Relaxed structures: ZrPtGe

In ZrPtGe, one Ge atom in 12 was replaced by Al, Ga or Sn. All runs used one cell of 36 atoms, in which the atoms and the lattice relaxed.

ZrPtGe (P63mc), relaxed in HSE06:
{"group": "P6_3mc", "cell": {"a": 4.287, "c": 6.705}, "sites": [["Ge", "2b", "1/3", "2/3", 0.7724], ["Pt", "2b", "1/3", "2/3", 0.1714], ["Zr", "2a", 0, 0, 0.4997]]}

ZrPtGe (P63mc), relaxed in HSEsol:
{"group": "P6_3mc", "cell": {"a": 4.258, "c": 6.643}, "sites": [["Ge", "2b", "1/3", "2/3", 0.2279], ["Pt", "2b", "1/3", "2/3", 0.8276], ["Zr", "2a", 0, 0, 0.0009]]}

Al substituting for Ge in ZrPtGe (P63mc), 1 in 12, relaxed in r2SCAN:
{"group": "P31m", "cell": {"a": 7.437, "c": 13.515}, "sites": [["Al", "1a", 0, 0, 0.3841], ["Ge", "1a", 0, 0, 0.8866], ["Ge", "2b", "1/3", "2/3", 0.3864], ["Ge", "2b", "1/3", "2/3", 0.8866], ["Ge", "3c", 0, 0.332, 0.6361], ["Ge", "3c", 0, 0.3336, 0.1377], ["Pt", "1a", 0, 0, 0.0851], ["Pt", "1a", 0, 0, 0.5824], ["Pt", "2b", "1/3", "2/3", 0.0845], ["Pt", "2b", "1/3", "2/3", 0.5861], ["Pt", "3c", 0, 0.3308, 0.3364], ["Pt", "3c", 0, 0.3327, 0.8352], ["Zr", "3c", 0, 0.6657, 0.7497], ["Zr", "3c", 0, 0.6663, 0.4992], ["Zr", "3c", 0, 0.6666, 0.2507], ["Zr", "3c", 0, 0.667, 0.0003]]}

Al substituting for Ge in ZrPtGe (P63mc), 1 in 12, relaxed in PBEsol:
{"group": "P31m", "cell": {"a": 7.417, "c": 13.259}, "sites": [["Al", "1a", 0, 0, 0.3827], ["Ge", "1a", 0, 0, 0.8855], ["Ge", "2b", "1/3", "2/3", 0.3853], ["Ge", "2b", "1/3", "2/3", 0.8853], ["Ge", "3c", 0, 0.3318, 0.6347], ["Ge", "3c", 0, 0.3334, 0.1364], ["Pt", "1a", 0, 0, 0.0871], ["Pt", "1a", 0, 0, 0.5843], ["Pt", "2b", "1/3", "2/3", 0.0863], ["Pt", "2b", "1/3", "2/3", 0.5881], ["Pt", "3c", 0, 0.3313, 0.338], ["Pt", "3c", 0, 0.3327, 0.837], ["Zr", "3c", 0, 0.6656, 0.7493], ["Zr", "3c", 0, 0.6657, 0.4989], ["Zr", "3c", 0, 0.6663, 0.2499], ["Zr", "3c", 0, 0.6668, 0.9996]]}

Al substituting for Ge in ZrPtGe (P63mc), 1 in 12, relaxed in HSE06:
{"group": "P31m", "cell": {"a": 7.418, "c": 13.434}, "sites": [["Al", "1a", 0, 0, 0.3834], ["Ge", "1a", 0, 0, 0.8865], ["Ge", "2b", "1/3", "2/3", 0.3863], ["Ge", "2b", "1/3", "2/3", 0.8864], ["Ge", "3c", 0, 0.3321, 0.6358], ["Ge", "3c", 0, 0.3335, 0.1375], ["Pt", "1a", 0, 0, 0.0861], ["Pt", "1a", 0, 0, 0.584], ["Pt", "2b", "1/3", "2/3", 0.0854], ["Pt", "2b", "1/3", "2/3", 0.5869], ["Pt", "3c", 0, 0.3316, 0.337], ["Pt", "3c", 0, 0.3327, 0.8361], ["Zr", "3c", 0, 0.6658, 0.7492], ["Zr", "3c", 0, 0.6666, 0.25], ["Zr", "3c", 0, 0.6667, 0.4987], ["Zr", "3c", 0, 0.6669, 0.9996]]}

Al substituting for Ge in ZrPtGe (P63mc), 1 in 12, relaxed in HSEsol:
{"group": "P31m", "cell": {"a": 7.37, "c": 13.31}, "sites": [["Al", "1a", 0, 0, 0.3832], ["Ge", "1a", 0, 0, 0.8862], ["Ge", "2b", "1/3", "2/3", 0.3862], ["Ge", "2b", "1/3", "2/3", 0.8862], ["Ge", "3c", 0, 0.3321, 0.6356], ["Ge", "3c", 0, 0.3335, 0.1373], ["Pt", "1a", 0, 0, 0.0864], ["Pt", "1a", 0, 0, 0.5847], ["Pt", "2b", "1/3", "2/3", 0.0858], ["Pt", "2b", "1/3", "2/3", 0.5875], ["Pt", "3c", 0, 0.3321, 0.3373], ["Pt", "3c", 0, 0.3328, 0.8366], ["Zr", "3c", 0, 0.6659, 0.7489], ["Zr", "3c", 0, 0.6665, 0.4985], ["Zr", "3c", 0, 0.6666, 0.2497], ["Zr", "3c", 0, 0.6669, 0.9993]]}

Ga substituting for Ge in ZrPtGe (P63mc), 1 in 12, relaxed in r2SCAN:
{"group": "P31m", "cell": {"a": 7.435, "c": 13.517}, "sites": [["Ga", "1a", 0, 0, 0.385], ["Ge", "1a", 0, 0, 0.8867], ["Ge", "2b", "1/3", "2/3", 0.3867], ["Ge", "2b", "1/3", "2/3", 0.8866], ["Ge", "3c", 0, 0.3332, 0.6361], ["Ge", "3c", 0, 0.3343, 0.1376], ["Pt", "1a", 0, 0, 0.0853], ["Pt", "1a", 0, 0, 0.5853], ["Pt", "2b", "1/3", "2/3", 0.0844], ["Pt", "2b", "1/3", "2/3", 0.5856], ["Pt", "3c", 0, 0.333, 0.8352], ["Pt", "3c", 0, 0.3351, 0.3356], ["Zr", "3c", 0, 0.6664, 0.7496], ["Zr", "3c", 0, 0.6671, 0.0003], ["Zr", "3c", 0, 0.6685, 0.4988], ["Zr", "3c", 0, 0.6688, 0.2509]]}

Ga substituting for Ge in ZrPtGe (P63mc), 1 in 12, relaxed in PBEsol:
{"group": "P31m", "cell": {"a": 7.414, "c": 13.259}, "sites": [["Ga", "1a", 0, 0, 0.3838], ["Ge", "1a", 0, 0, 0.8855], ["Ge", "2b", "1/3", "2/3", 0.3856], ["Ge", "2b", "1/3", "2/3", 0.8853], ["Ge", "3c", 0, 0.3331, 0.6347], ["Ge", "3c", 0, 0.3341, 0.1364], ["Pt", "1a", 0, 0, 0.0871], ["Pt", "1a", 0, 0, 0.5872], ["Pt", "2b", "1/3", "2/3", 0.0863], ["Pt", "2b", "1/3", "2/3", 0.5876], ["Pt", "3c", 0, 0.333, 0.837], ["Pt", "3c", 0, 0.3351, 0.3373], ["Zr", "3c", 0, 0.6663, 0.7492], ["Zr", "3c", 0, 0.667, 0.9997], ["Zr", "3c", 0, 0.6683, 0.4984], ["Zr", "3c", 0, 0.6686, 0.2502]]}

Ga substituting for Ge in ZrPtGe (P63mc), 1 in 12, relaxed in HSE06:
{"group": "P31m", "cell": {"a": 7.416, "c": 13.437}, "sites": [["Ga", "1a", 0, 0, 0.3846], ["Ge", "1a", 0, 0, 0.8865], ["Ge", "2b", "1/3", "2/3", 0.3866], ["Ge", "2b", "1/3", "2/3", 0.8863], ["Ge", "3c", 0, 0.3331, 0.6359], ["Ge", "3c", 0, 0.3342, 0.1374], ["Pt", "1a", 0, 0, 0.0861], ["Pt", "1a", 0, 0, 0.5866], ["Pt", "2b", "1/3", "2/3", 0.0853], ["Pt", "2b", "1/3", "2/3", 0.5865], ["Pt", "3c", 0, 0.333, 0.8361], ["Pt", "3c", 0, 0.3357, 0.3362], ["Zr", "3c", 0, 0.6664, 0.7491], ["Zr", "3c", 0, 0.667, 0.9996], ["Zr", "3c", 0, 0.6684, 0.4983], ["Zr", "3c", 0, 0.6687, 0.2501]]}

Ga substituting for Ge in ZrPtGe (P63mc), 1 in 12, relaxed in HSEsol:
{"group": "P31m", "cell": {"a": 7.367, "c": 13.311}, "sites": [["Ga", "1a", 0, 0, 0.3845], ["Ge", "1a", 0, 0, 0.8863], ["Ge", "2b", "1/3", "2/3", 0.3865], ["Ge", "2b", "1/3", "2/3", 0.8861], ["Ge", "3c", 0, 0.3331, 0.6356], ["Ge", "3c", 0, 0.3342, 0.1372], ["Pt", "1a", 0, 0, 0.0865], ["Pt", "1a", 0, 0, 0.5871], ["Pt", "2b", "1/3", "2/3", 0.0857], ["Pt", "2b", "1/3", "2/3", 0.587], ["Pt", "3c", 0, 0.333, 0.8366], ["Pt", "3c", 0, 0.3357, 0.3367], ["Zr", "3c", 0, 0.6664, 0.7488], ["Zr", "3c", 0, 0.667, 0.9994], ["Zr", "3c", 0, 0.6685, 0.498], ["Zr", "3c", 0, 0.6688, 0.2499]]}

Sn substituting for Ge in ZrPtGe (P63mc), 1 in 12, relaxed in r2SCAN:
{"group": "P31m", "cell": {"a": 7.474, "c": 13.54}, "sites": [["Ge", "1a", 0, 0, 0.8866], ["Ge", "2b", "1/3", "2/3", 0.3859], ["Ge", "2b", "1/3", "2/3", 0.8864], ["Ge", "3c", 0, 0.3307, 0.638], ["Ge", "3c", 0, 0.3337, 0.1351], ["Pt", "1a", 0, 0, 0.0837], ["Pt", "1a", 0, 0, 0.5876], ["Pt", "2b", "1/3", "2/3", 0.0832], ["Pt", "2b", "1/3", "2/3", 0.5874], ["Pt", "3c", 0, 0.3329, 0.8352], ["Pt", "3c", 0, 0.3447, 0.3319], ["Sn", "1a", 0, 0, 0.3866], ["Zr", "3c", 0, 0.6582, 0.5034], ["Zr", "3c", 0, 0.6658, 0.752], ["Zr", "3c", 0, 0.6669, 0.0001], ["Zr", "3c", 0, 0.6674, 0.2481]]}

Sn substituting for Ge in ZrPtGe (P63mc), 1 in 12, relaxed in PBEsol:
{"group": "P31m", "cell": {"a": 7.45, "c": 13.273}, "sites": [["Ge", "1a", 0, 0, 0.8853], ["Ge", "2b", "1/3", "2/3", 0.3852], ["Ge", "2b", "1/3", "2/3", 0.8851], ["Ge", "3c", 0, 0.3309, 0.6367], ["Ge", "3c", 0, 0.3336, 0.1337], ["Pt", "1a", 0, 0, 0.086], ["Pt", "1a", 0, 0, 0.59], ["Pt", "2b", "1/3", "2/3", 0.0856], ["Pt", "2b", "1/3", "2/3", 0.5896], ["Pt", "3c", 0, 0.333, 0.8375], ["Pt", "3c", 0, 0.3448, 0.3341], ["Sn", "1a", 0, 0, 0.3851], ["Zr", "3c", 0, 0.6587, 0.5023], ["Zr", "3c", 0, 0.6658, 0.751], ["Zr", "3c", 0, 0.6667, 0.999], ["Zr", "3c", 0, 0.6673, 0.2472]]}

Sn substituting for Ge in ZrPtGe (P63mc), 1 in 12, relaxed in HSE06:
{"group": "P31m", "cell": {"a": 7.455, "c": 13.455}, "sites": [["Ge", "1a", 0, 0, 0.8863], ["Ge", "2b", "1/3", "2/3", 0.3858], ["Ge", "2b", "1/3", "2/3", 0.8862], ["Ge", "3c", 0, 0.3309, 0.6377], ["Ge", "3c", 0, 0.3336, 0.1349], ["Pt", "1a", 0, 0, 0.0847], ["Pt", "1a", 0, 0, 0.5884], ["Pt", "2b", "1/3", "2/3", 0.0841], ["Pt", "2b", "1/3", "2/3", 0.588], ["Pt", "3c", 0, 0.333, 0.836], ["Pt", "3c", 0, 0.3446, 0.3329], ["Sn", "1a", 0, 0, 0.3862], ["Zr", "3c", 0, 0.6585, 0.5027], ["Zr", "3c", 0, 0.6659, 0.7514], ["Zr", "3c", 0, 0.6669, 0.9995], ["Zr", "3c", 0, 0.6671, 0.2477]]}

Sn substituting for Ge in ZrPtGe (P63mc), 1 in 12, relaxed in HSEsol:
{"group": "P31m", "cell": {"a": 7.405, "c": 13.33}, "sites": [["Ge", "1a", 0, 0, 0.8862], ["Ge", "2b", "1/3", "2/3", 0.3857], ["Ge", "2b", "1/3", "2/3", 0.886], ["Ge", "3c", 0, 0.3309, 0.6375], ["Ge", "3c", 0, 0.3336, 0.1347], ["Pt", "1a", 0, 0, 0.0852], ["Pt", "1a", 0, 0, 0.589], ["Pt", "2b", "1/3", "2/3", 0.0847], ["Pt", "2b", "1/3", "2/3", 0.5885], ["Pt", "3c", 0, 0.333, 0.8364], ["Pt", "3c", 0, 0.3445, 0.3334], ["Sn", "1a", 0, 0, 0.386], ["Zr", "3c", 0, 0.6587, 0.5023], ["Zr", "3c", 0, 0.6659, 0.7511], ["Zr", "3c", 0, 0.6669, 0.9992], ["Zr", "3c", 0, 0.667, 0.2474]]}
